Relaxed structures: Ga2Al2P3As

Biaxial strain was applied to Ga2Al2P3As in the (100) plane. Positive strain is tensile. Indices refer to the conventional cell of the ordered crystal (Pm). On the hexagonal axes of the simpler crystal in which P and As aren't told apart, (100) is of the type {0001}. The atoms and the rest of the lattice relaxed, so that the only stress is the imposed one.

Ga2Al2P3As (Pm), relaxed in PBEsol (VASP):
{"group": "Pm", "cell": {"a": 6.743, "b": 3.898, "c": 6.744, "beta": 109.43}, "sites": [["Al", "1a", 0.5001, 0, 0.4994], ["Al", "1b", 0.5087, 0.5, 0.0033], ["As", "1b", 0.1259, 0.5, 0.8752], ["Ga", "1a", 0.9949, 0, 0.0046], ["Ga", "1b", 0.9968, 0.5, 0.493], ["P", "1a", 0.1243, 0, 0.375], ["P", "1a", 0.6246, 0, 0.8743], ["P", "1b", 0.6247, 0.5, 0.3754]]}

Ga2Al2P3As (Pm), relaxed in PBE+D3(BJ) (GPAW):
{"group": "Pm", "cell": {"a": 6.763, "b": 3.908, "c": 6.763, "beta": 109.43}, "sites": [["Al", "1a", 0.4994, 0, 0.5003], ["Al", "1b", 0.0036, 0.5, 0.5091], ["As", "1b", 0.8758, 0.5, 0.128], ["Ga", "1a", 0.004, 0, 0.9948], ["Ga", "1b", 0.4934, 0.5, 0.9968], ["P", "1a", 0.3758, 0, 0.1269], ["P", "1a", 0.8734, 0, 0.6219], ["P", "1b", 0.3747, 0.5, 0.6223]]}

Ga2Al2P3As (Pm), relaxed in rSCAN (GPAW):
{"group": "Pm", "cell": {"a": 6.764, "b": 3.908, "c": 6.765, "beta": 109.44}, "sites": [["Al", "1a", 0.4996, 0, 0.5004], ["Al", "1b", 0.0032, 0.5, 0.5084], ["As", "1b", 0.8755, 0.5, 0.1269], ["Ga", "1a", 0.0038, 0, 0.9952], ["Ga", "1b", 0.4938, 0.5, 0.997], ["P", "1a", 0.3755, 0, 0.126], ["P", "1a", 0.8739, 0, 0.6229], ["P", "1b", 0.3747, 0.5, 0.6232]]}

Ga2Al2P3As (Pm), +1.2% biaxial strain in the (100) plane, relaxed in PBEsol (VASP):
{"group": "Pm", "cell": {"a": 6.716, "b": 3.944, "c": 6.825, "beta": 109.75}, "sites": [["Al", "1a", 0.5017, 0, 0.5], ["Al", "1b", 0.5098, 0.5, 0.0036], ["As", "1b", 0.1244, 0.5, 0.8747], ["Ga", "1a", 0.9962, 0, 0.005], ["Ga", "1b", 0.998, 0.5, 0.4933], ["P", "1a", 0.1235, 0, 0.3747], ["P", "1a", 0.6231, 0, 0.874], ["P", "1b", 0.6233, 0.5, 0.3747]]}

Ga2Al2P3As (Pm), +1.2% biaxial strain in the (100) plane, relaxed in PBE+D3(BJ) (GPAW):
{"group": "Pm", "cell": {"a": 6.735, "b": 3.955, "c": 6.844, "beta": 109.75}, "sites": [["Al", "1a", 0.5018, 0, 0.5], ["Al", "1b", 0.5103, 0.5, 0.0039], ["As", "1b", 0.1264, 0.5, 0.8753], ["Ga", "1a", 0.9963, 0, 0.0045], ["Ga", "1b", 0.9981, 0.5, 0.4937], ["P", "1a", 0.1259, 0, 0.3755], ["P", "1a", 0.6204, 0, 0.8731], ["P", "1b", 0.6208, 0.5, 0.3739]]}

Ga2Al2P3As (Pm), +1.2% biaxial strain in the (100) plane, relaxed in rSCAN (GPAW):
{"group": "Pm", "cell": {"a": 6.74, "b": 3.955, "c": 6.846, "beta": 109.76}, "sites": [["Al", "1a", 0.5017, 0, 0.5001], ["Al", "1b", 0.5094, 0.5, 0.0035], ["As", "1b", 0.1255, 0.5, 0.8751], ["Ga", "1a", 0.9965, 0, 0.0043], ["Ga", "1b", 0.9981, 0.5, 0.4941], ["P", "1a", 0.1252, 0, 0.3751], ["P", "1a", 0.6217, 0, 0.8737], ["P", "1b", 0.6219, 0.5, 0.3741]]}

Ga2Al2P3As (Pm), +2.4% biaxial strain in the (100) plane, relaxed in PBEsol (VASP):
{"group": "Pm", "cell": {"a": 6.691, "b": 3.991, "c": 6.905, "beta": 110.08}, "sites": [["Al", "1a", 0.5031, 0, 0.5005], ["Al", "1b", 0.5109, 0.5, 0.0039], ["As", "1b", 0.1231, 0.5, 0.8743], ["Ga", "1a", 0.9975, 0, 0.0054], ["Ga", "1b", 0.9991, 0.5, 0.4937], ["P", "1a", 0.1228, 0, 0.3743], ["P", "1a", 0.6217, 0, 0.8738], ["P", "1b", 0.6219, 0.5, 0.374]]}

Ga2Al2P3As (Pm), +2.4% biaxial strain in the (100) plane, relaxed in PBE+D3(BJ) (GPAW):
{"group": "Pm", "cell": {"a": 6.71, "b": 4.002, "c": 6.926, "beta": 110.08}, "sites": [["Al", "1a", 0.5032, 0, 0.5006], ["Al", "1b", 0.5114, 0.5, 0.0041], ["As", "1b", 0.1249, 0.5, 0.8748], ["Ga", "1a", 0.9977, 0, 0.0051], ["Ga", "1b", 0.9993, 0.5, 0.4941], ["P", "1a", 0.125, 0, 0.3752], ["P", "1a", 0.6191, 0, 0.8729], ["P", "1b", 0.6194, 0.5, 0.3733]]}

Ga2Al2P3As (Pm), +2.4% biaxial strain in the (100) plane, relaxed in rSCAN (GPAW):
{"group": "Pm", "cell": {"a": 6.716, "b": 4.002, "c": 6.927, "beta": 110.07}, "sites": [["Al", "1a", 0.5029, 0, 0.5005], ["Al", "1b", 0.5104, 0.5, 0.0038], ["As", "1b", 0.1243, 0.5, 0.8747], ["Ga", "1a", 0.9977, 0, 0.0047], ["Ga", "1b", 0.9992, 0.5, 0.4944], ["P", "1a", 0.1244, 0, 0.3748], ["P", "1a", 0.6205, 0, 0.8735], ["P", "1b", 0.6207, 0.5, 0.3735]]}

Ga2Al2P3As (Pm), +3.6% biaxial strain in the (100) plane, relaxed in PBEsol (VASP):
{"group": "Pm", "cell": {"a": 6.668, "b": 4.038, "c": 6.986, "beta": 110.39}, "sites": [["Al", "1a", 0.5044, 0, 0.501], ["Al", "1b", 0.5119, 0.5, 0.0042], ["As", "1b", 0.1219, 0.5, 0.874], ["Ga", "1a", 0.9986, 0, 0.0058], ["Ga", "1b", 0.0002, 0.5, 0.494], ["P", "1a", 0.1222, 0, 0.374], ["P", "1a", 0.6203, 0, 0.8735], ["P", "1b", 0.6206, 0.5, 0.3734]]}

Ga2Al2P3As (Pm), +3.6% biaxial strain in the (100) plane, relaxed in PBE+D3(BJ) (GPAW):
{"group": "Pm", "cell": {"a": 6.686, "b": 4.049, "c": 7.007, "beta": 110.4}, "sites": [["Al", "1a", 0.5045, 0, 0.501], ["Al", "1b", 0.5124, 0.5, 0.0044], ["As", "1b", 0.1236, 0.5, 0.8744], ["Ga", "1a", 0.9989, 0, 0.0056], ["Ga", "1b", 0.0005, 0.5, 0.4944], ["P", "1a", 0.1242, 0, 0.3748], ["P", "1a", 0.6179, 0, 0.8727], ["P", "1b", 0.6181, 0.5, 0.3727]]}

Ga2Al2P3As (Pm), +3.6% biaxial strain in the (100) plane, relaxed in rSCAN (GPAW):
{"group": "Pm", "cell": {"a": 6.695, "b": 4.049, "c": 7.008, "beta": 110.39}, "sites": [["Al", "1a", 0.504, 0, 0.5009], ["Al", "1b", 0.5113, 0.5, 0.0041], ["As", "1b", 0.1231, 0.5, 0.8744], ["Ga", "1a", 0.9988, 0, 0.0051], ["Ga", "1b", 0.0002, 0.5, 0.4947], ["P", "1a", 0.1236, 0, 0.3745], ["P", "1a", 0.6194, 0, 0.8733], ["P", "1b", 0.6196, 0.5, 0.373]]}

Ga2Al2P3As (Pm), +3.6% biaxial strain in the (100) plane, other dimensions held, relaxed in PBEsol (VASP):
{"group": "Pm", "cell": {"a": 6.77, "b": 4.038, "c": 6.986, "beta": 110.07}, "sites": [["Al", "1a", 0.5028, 0, 0.5004], ["Al", "1b", 0.5105, 0.5, 0.0038], ["As", "1b", 0.1233, 0.5, 0.8745], ["Ga", "1a", 0.9972, 0, 0.0052], ["Ga", "1b", 0.9989, 0.5, 0.4937], ["P", "1a", 0.1231, 0, 0.3742], ["P", "1a", 0.622, 0, 0.8741], ["P", "1b", 0.6222, 0.5, 0.374]]}

Ga2Al2P3As (Pm), +3.6% biaxial strain in the (100) plane, other dimensions held, relaxed in PBE+D3(BJ) (GPAW):
{"group": "Pm", "cell": {"a": 6.791, "b": 4.049, "c": 7.007, "beta": 110.07}, "sites": [["Al", "1a", 0.5028, 0, 0.5004], ["Al", "1b", 0.5109, 0.5, 0.004], ["As", "1b", 0.125, 0.5, 0.875], ["Ga", "1a", 0.9975, 0, 0.005], ["Ga", "1b", 0.9991, 0.5, 0.4941], ["P", "1a", 0.1251, 0, 0.3751], ["P", "1a", 0.6197, 0, 0.8732], ["P", "1b", 0.6199, 0.5, 0.3733]]}

Ga2Al2P3As (Pm), +3.6% biaxial strain in the (100) plane, other dimensions held, relaxed in rSCAN (GPAW):
{"group": "Pm", "cell": {"a": 6.792, "b": 4.049, "c": 7.008, "beta": 110.08}, "sites": [["Al", "1a", 0.5027, 0, 0.5004], ["Al", "1b", 0.5101, 0.5, 0.0037], ["As", "1b", 0.1243, 0.5, 0.8749], ["Ga", "1a", 0.9975, 0, 0.0046], ["Ga", "1b", 0.999, 0.5, 0.4944], ["P", "1a", 0.1244, 0, 0.3747], ["P", "1a", 0.621, 0, 0.8738], ["P", "1b", 0.6211, 0.5, 0.3735]]}
